Relaxed structures: LaFe2Ge2

Films of LaFe2Ge2 with (101) faces were cut to different thicknesses. Each has the bulk's composition, and bare surfaces. Indices refer to the conventional cell of the ordered crystal (I4/mmm). The in-plane lattice was held at the bulk's, and all atoms relaxed.

The (101) surface of LaFe2Ge2 (I4/mmm), 3.8 Å film, relaxed in PBE (GPAW) (doubtful):
5
Lattice="4.1424 0 0 -2.0712 5.4948 0 0 0 15.7545" pbc="T T F"
Ge 2.071 0.715 6.202
Fe 0 1.108 7.244
La 2.071 3.925 7.877
Fe 2.071 1.248 8.511
Ge 0 1.641 9.553

The (101) surface of LaFe2Ge2 (I4/mmm), 3.8 Å film, relaxed in PBEsol (VASP) (doubtful):
5
Lattice="4.087 0 0 -2.0435 5.3933 0 0 0 15.7545" pbc="T T F"
Ge 2.044 0.697 6.229
Fe 0 1.075 7.251
La 2.044 3.853 7.877
Fe 2.044 1.237 8.504
Ge 0 1.615 9.525
